Relaxed structures: Sn2Ge5Se7

Biaxial strain was applied to Sn2Ge5Se7 in the (0001) plane. Positive strain is tensile. Indices refer to the conventional cell of the ordered crystal (R-3m). On the cubic axes of the simpler crystal in which Ge and Sn aren't told apart, (0001) is of the type {111}. The atoms and the rest of the lattice relaxed, so that the only stress is the imposed one.

Sn2Ge5Se7 (R-3m), unstable to distortion according to a learned potential, relaxed in r2SCAN (VASP):
{"group": "R-3m", "cell": {"a": 4.043, "c": 69.824}, "sites": [["Ge", "3b", 0, 0, 0.5], ["Ge", "6c", 0, 0, 0.0754], ["Ge", "6c", 0, 0, 0.2124], ["Se", "3a", 0, 0, 0], ["Se", "6c", 0, 0, 0.1438], ["Se", "6c", 0, 0, 0.2808], ["Se", "6c", 0, 0, 0.4315], ["Sn", "6c", 0, 0, 0.3596]]}

Sn2Ge5Se7 (R-3m), unstable to distortion according to a learned potential, relaxed in PBEsol (Quantum ESPRESSO):
{"group": "R-3m", "cell": {"a": 3.998, "c": 69.081}, "sites": [["Ge", "3b", 0, 0, 0.5], ["Ge", "6c", 0, 0, 0.0755], ["Ge", "6c", 0, 0, 0.2123], ["Se", "3a", 0, 0, 0], ["Se", "6c", 0, 0, 0.1438], ["Se", "6c", 0, 0, 0.2805], ["Se", "6c", 0, 0, 0.4316], ["Sn", "6c", 0, 0, 0.3597]]}

Sn2Ge5Se7 (R-3m), -3% biaxial strain in the (0001) plane, relaxed in r2SCAN (VASP):
{"group": "R-3m", "cell": {"a": 3.923, "c": 71.698}, "sites": [["Ge", "3b", 0, 0, 0.5], ["Ge", "6c", 0, 0, 0.0755], ["Ge", "6c", 0, 0, 0.2123], ["Se", "3a", 0, 0, 0], ["Se", "6c", 0, 0, 0.1439], ["Se", "6c", 0, 0, 0.2803], ["Se", "6c", 0, 0, 0.4318], ["Sn", "6c", 0, 0, 0.3597]]}

Sn2Ge5Se7 (R-3m), -3% biaxial strain in the (0001) plane, relaxed in PBEsol (Quantum ESPRESSO):
{"group": "R-3m", "cell": {"a": 3.878, "c": 71.326}, "sites": [["Ge", "3b", 0, 0, 0.5], ["Ge", "6c", 0, 0, 0.0756], ["Ge", "6c", 0, 0, 0.2122], ["Se", "3a", 0, 0, 0], ["Se", "6c", 0, 0, 0.144], ["Se", "6c", 0, 0, 0.28], ["Se", "6c", 0, 0, 0.432], ["Sn", "6c", 0, 0, 0.3597]]}

Sn2Ge5Se7 (R-3m), -1.5% biaxial strain in the (0001) plane, relaxed in r2SCAN (VASP):
{"group": "R-3m", "cell": {"a": 3.984, "c": 70.743}, "sites": [["Ge", "3b", 0, 0, 0.5], ["Ge", "6c", 0, 0, 0.0754], ["Ge", "6c", 0, 0, 0.2123], ["Se", "3a", 0, 0, 0], ["Se", "6c", 0, 0, 0.1439], ["Se", "6c", 0, 0, 0.2806], ["Se", "6c", 0, 0, 0.4316], ["Sn", "6c", 0, 0, 0.3597]]}

Sn2Ge5Se7 (R-3m), -1.5% biaxial strain in the (0001) plane, relaxed in PBEsol (Quantum ESPRESSO):
{"group": "R-3m", "cell": {"a": 3.938, "c": 70.101}, "sites": [["Ge", "3b", 0, 0, 0.5], ["Ge", "6c", 0, 0, 0.0755], ["Ge", "6c", 0, 0, 0.2123], ["Se", "3a", 0, 0, 0], ["Se", "6c", 0, 0, 0.1439], ["Se", "6c", 0, 0, 0.2803], ["Se", "6c", 0, 0, 0.4317], ["Sn", "6c", 0, 0, 0.3597]]}

Sn2Ge5Se7 (R-3m), +1.5% biaxial strain in the (0001) plane, relaxed in r2SCAN (VASP):
{"group": "R-3m", "cell": {"a": 4.105, "c": 68.929}, "sites": [["Ge", "3b", 0, 0, 0.5], ["Ge", "6c", 0, 0, 0.0753], ["Ge", "6c", 0, 0, 0.2124], ["Se", "3a", 0, 0, 0], ["Se", "6c", 0, 0, 0.1438], ["Se", "6c", 0, 0, 0.281], ["Se", "6c", 0, 0, 0.4313], ["Sn", "6c", 0, 0, 0.3596]]}

Sn2Ge5Se7 (R-3m), +1.5% biaxial strain in the (0001) plane, relaxed in PBEsol (Quantum ESPRESSO):
{"group": "R-3m", "cell": {"a": 4.058, "c": 68.152}, "sites": [["Ge", "3b", 0, 0, 0.5], ["Ge", "6c", 0, 0, 0.0754], ["Ge", "6c", 0, 0, 0.2123], ["Se", "3a", 0, 0, 0], ["Se", "6c", 0, 0, 0.1438], ["Se", "6c", 0, 0, 0.2807], ["Se", "6c", 0, 0, 0.4315], ["Sn", "6c", 0, 0, 0.3597]]}

Sn2Ge5Se7 (R-3m), +3% biaxial strain in the (0001) plane, relaxed in r2SCAN (VASP):
{"group": "R-3m", "cell": {"a": 4.166, "c": 68.072}, "sites": [["Ge", "3b", 0, 0, 0.5], ["Ge", "6c", 0, 0, 0.0753], ["Ge", "6c", 0, 0, 0.2124], ["Se", "3a", 0, 0, 0], ["Se", "6c", 0, 0, 0.1438], ["Se", "6c", 0, 0, 0.2811], ["Se", "6c", 0, 0, 0.4313], ["Sn", "6c", 0, 0, 0.3596]]}

Sn2Ge5Se7 (R-3m), +3% biaxial strain in the (0001) plane, relaxed in PBEsol (Quantum ESPRESSO):
{"group": "R-3m", "cell": {"a": 4.118, "c": 67.224}, "sites": [["Ge", "3b", 0, 0, 0.5], ["Ge", "6c", 0, 0, 0.0754], ["Ge", "6c", 0, 0, 0.2124], ["Se", "3a", 0, 0, 0], ["Se", "6c", 0, 0, 0.1438], ["Se", "6c", 0, 0, 0.2808], ["Se", "6c", 0, 0, 0.4314], ["Sn", "6c", 0, 0, 0.3597]]}

Sn2Ge5Se7 (R-3m), +3% biaxial strain in the (0001) plane, other dimensions held, relaxed in r2SCAN (VASP):
{"group": "R-3m", "cell": {"a": 4.166, "c": 69.788}, "sites": [["Ge", "3b", 0, 0, 0.5], ["Ge", "6c", 0, 0, 0.0752], ["Ge", "6c", 0, 0, 0.2124], ["Se", "3a", 0, 0, 0], ["Se", "6c", 0, 0, 0.1437], ["Se", "6c", 0, 0, 0.2811], ["Se", "6c", 0, 0, 0.4313], ["Sn", "6c", 0, 0, 0.3595]]}

Sn2Ge5Se7 (R-3m), +3% biaxial strain in the (0001) plane, other dimensions held, relaxed in PBEsol (Quantum ESPRESSO):
{"group": "R-3m", "cell": {"a": 4.118, "c": 69.079}, "sites": [["Ge", "3b", 0, 0, 0.5], ["Ge", "6c", 0, 0, 0.0754], ["Ge", "6c", 0, 0, 0.2123], ["Se", "3a", 0, 0, 0], ["Se", "6c", 0, 0, 0.1438], ["Se", "6c", 0, 0, 0.2808], ["Se", "6c", 0, 0, 0.4314], ["Sn", "6c", 0, 0, 0.3596]]}
